Relaxed structures: K2MoO4

In K2MoO4, one K atom in 8 (site 2 of 2) was replaced by Rb, Sr or Ba. All runs used one cell of 28 atoms, in which the atoms and the lattice relaxed.

K2MoO4 (P-1), relaxed in r2SCAN (VASP):
{"group": "P-1", "cell": {"a": 6.051, "b": 6.878, "c": 7.516, "alpha": 112.79, "beta": 90.04, "gamma": 116.09}, "sites": [["K", "2i", 0.1554, 0.3113, 0.7475], ["K", "2i", 0.4899, 0.9805, 0.7647], ["Mo", "2i", 0.1753, 0.3506, 0.2247], ["O", "2i", 0.0871, 0.1745, 0.3592], ["O", "2i", 0.0967, 0.7158, 0.9262], ["O", "2i", 0.3317, 0.6635, 0.3816], ["O", "2i", 0.3811, 0.2843, 0.0743]]}

K2MoO4 (P-1), relaxed in PBEsol (VASP):
{"group": "P-1", "cell": {"a": 6.06, "b": 6.853, "c": 7.504, "alpha": 112.94, "beta": 90.01, "gamma": 116.23}, "sites": [["K", "2i", 0.1562, 0.3124, 0.7488], ["K", "2i", 0.4896, 0.9794, 0.7648], ["Mo", "2i", 0.1756, 0.3512, 0.2253], ["O", "2i", 0.0879, 0.1762, 0.3612], ["O", "2i", 0.0968, 0.716, 0.9258], ["O", "2i", 0.333, 0.6663, 0.3822], ["O", "2i", 0.3808, 0.284, 0.0745]]}

Rb substituting for K (site 2 of 2) in K2MoO4 (P-1), 1 in 8, relaxed in r2SCAN (VASP):
28
Lattice="6.2164 -3.0321 -0.0427 2.9063 3.0416 6.8021 -3.3179 -6.0705 6.8381" pbc="T T T"
Mo 1.422 -0.011 1.524
K 3.46 -3.033 1.695
O 6.128 -3.043 2.415
O 2.863 0.028 2.566
O 0.017 -3.012 4.211
O 2.976 -3.05 4.304
K 5.659 -3.042 5.052
K 3.534 -6.075 5.166
Mo 1.466 -3.033 5.24
K 3.549 0.018 5.193
O 1.321 -7.662 6.335
O 1.388 -4.485 6.255
O 1.42 -1.585 6.259
O 7.563 -1.445 6.289
O -1.851 -4.653 7.315
O 4.379 -4.443 7.267
O 4.433 -1.556 7.304
O 4.411 1.573 7.323
Mo 4.377 -3.011 8.313
K 2.255 -6.069 8.39
K 2.275 -0.001 8.398
Rb 0.155 -3.037 8.578
O 5.845 -3.055 9.315
O 2.908 -2.998 9.308
O 2.947 -6.069 11.01
O -0.324 -3.021 11.297
K 2.349 -3.021 11.929
Mo 4.341 -6.064 12.116

Rb substituting for K (site 2 of 2) in K2MoO4 (P-1), 1 in 8, relaxed in PBEsol (VASP):
28
Lattice="6.1835 -3.0362 -0.0459 2.8864 3.0438 6.7745 -3.3029 -6.0764 6.8145" pbc="T T T"
Mo 1.411 -0.007 1.522
K 3.433 -3.039 1.677
O 6.088 -3.046 2.416
O 2.853 0.043 2.562
O 0.013 -3.015 4.188
O 2.966 -3.054 4.277
K 5.637 -3.047 5.039
K 3.509 -6.082 5.141
Mo 1.46 -3.036 5.217
K 3.527 0.019 5.172
O 1.379 -4.488 6.233
O 1.413 -1.585 6.235
O 1.315 -7.67 6.306
O 7.525 -1.447 6.261
O 4.347 -4.451 7.235
O -1.851 -4.654 7.289
O 4.401 -1.561 7.28
O 4.384 1.576 7.298
Mo 4.342 -3.021 8.283
K 2.239 -6.076 8.357
K 2.262 0.001 8.367
Rb 0.137 -3.038 8.533
O 5.81 -3.07 9.285
O 2.875 -3.01 9.279
O 2.923 -6.082 10.958
O -0.319 -3.026 11.24
K 2.339 -3.024 11.892
Mo 4.317 -6.073 12.062

Sr substituting for K (site 2 of 2) in K2MoO4 (P-1), 1 in 8, spin-polarized, relaxed in r2SCAN (VASP):
28
Lattice="6.2262 -3.177 -0.0061 2.9127 3.1135 6.7325 -3.076 -5.9435 6.5415" pbc="T T T"
O 1.669 -1.586 0.666
K 3.461 -3.236 1.613
Mo 1.454 -0.019 1.552
O 6.024 -3.239 2.283
O 0.208 -3.158 4.053
O 3.132 -2.768 4.251
K 5.792 -2.996 4.911
K 3.79 -6.056 5.118
Mo 1.609 -2.97 5.124
K 3.656 0.038 5.059
O 7.779 -1.493 6.102
O 1.659 -4.402 6.183
O 1.311 -1.592 6.213
O 4.437 -1.745 7.042
O -1.591 -4.382 7.135
O 4.728 -4.598 7.468
K 2.423 -6.302 8.137
Sr 0.278 -3.201 8.229
Mo 4.359 -3.037 8.243
K 2.357 0.196 8.233
O -0.035 -5.597 8.989
O 2.728 -3.054 8.976
O 5.615 -2.687 9.438
O 3.227 -6.091 10.636
O -0.053 -2.698 10.66
Mo 4.678 -5.981 11.639
K 2.576 -2.853 11.695
O 4.533 -4.538 12.643

Sr substituting for K (site 2 of 2) in K2MoO4 (P-1), 1 in 8, spin-polarized, relaxed in PBEsol (VASP):
28
Lattice="6.1649 -3.1603 -0.0061 2.875 3.0796 6.7115 -3.0636 -5.9474 6.5647" pbc="T T T"
O 1.698 -1.506 0.618
Mo 1.459 0.008 1.536
K 3.442 -3.267 1.631
O 6.054 -3.246 2.377
O 0.139 -3.154 4.066
O 3.092 -2.793 4.261
K 5.716 -2.99 5.001
K 3.698 -6.029 5.076
Mo 1.553 -2.98 5.131
K 3.599 -0.026 5.097
O 7.751 -1.494 6.115
O 1.56 -4.413 6.212
O 1.279 -1.59 6.231
O -1.609 -4.45 7.078
O 4.369 -1.703 7.082
O 4.637 -4.65 7.424
K 2.39 -6.196 8.15
Sr 0.264 -3.137 8.2
Mo 4.316 -3.069 8.221
K 2.338 0.119 8.233
O 2.673 -3.108 8.963
O -0.125 -5.584 9.085
O 5.668 -2.77 9.341
O -0.089 -2.725 10.63
O 3.121 -6.158 10.684
Mo 4.604 -6.003 11.644
K 2.536 -2.874 11.615
O 4.468 -4.553 12.647

Ba substituting for K (site 2 of 2) in K2MoO4 (P-1), 1 in 8, spin-polarized, relaxed in r2SCAN (VASP):
28
Lattice="6.2221 -3.036 0.0164 2.9775 3.053 6.7464 -3.2635 -6.0926 6.7243" pbc="T T T"
O 1.63 -1.419 0.566
Mo 1.463 0.043 1.547
K 3.487 -3.15 1.704
O 6.157 -3.036 2.46
O 2.876 0.226 2.623
O 0.106 -2.988 4.114
O 3.06 -3.071 4.322
K 3.584 -6.054 5.07
Mo 1.51 -3.027 5.188
K 5.71 -3 5.152
K 3.682 -0.005 5.239
O 1.426 -7.69 6.231
O 1.329 -4.45 6.235
O 1.413 -1.588 6.224
O 7.734 -1.435 6.269
O -1.768 -4.626 7.209
O 4.359 -4.653 7.363
O 4.523 -1.509 7.376
K 2.273 -6.091 8.305
Mo 4.352 -3.066 8.286
K 2.406 0.006 8.317
Ba 0.132 -2.931 8.439
O 2.67 -3.01 9.035
O 5.97 -3.303 9.15
O 3.133 -6.122 10.879
O -0.139 -3.027 11.077
K 2.52 -3.049 11.719
Mo 4.529 -6.086 11.974

Ba substituting for K (site 2 of 2) in K2MoO4 (P-1), 1 in 8, spin-polarized, relaxed in PBEsol (VASP):
28
Lattice="6.1798 -3.028 0.0085 2.9509 3.0492 6.7151 -3.2524 -6.082 6.6997" pbc="T T T"
O 1.625 -1.41 0.564
Mo 1.454 0.057 1.541
K 3.459 -3.121 1.68
O 6.103 -3.021 2.442
O 2.872 0.247 2.609
O 0.066 -2.976 4.113
O 3.03 -3.074 4.3
K 3.537 -6.041 5.045
K 5.684 -2.989 5.106
Mo 1.482 -3.019 5.174
K 3.645 0.005 5.204
O 1.416 -7.666 6.18
O 1.304 -4.438 6.235
O 1.397 -1.577 6.217
O 7.688 -1.432 6.229
O -1.768 -4.588 7.191
O 4.316 -4.639 7.312
O 4.5 -1.533 7.331
Mo 4.315 -3.074 8.245
K 2.247 -6.096 8.267
K 2.393 0.015 8.286
Ba 0.122 -2.939 8.388
O 2.66 -3.003 9.016
O 5.901 -3.327 9.128
O 3.069 -6.123 10.828
O -0.146 -3.028 10.997
K 2.487 -3.034 11.686
Mo 4.484 -6.075 11.899
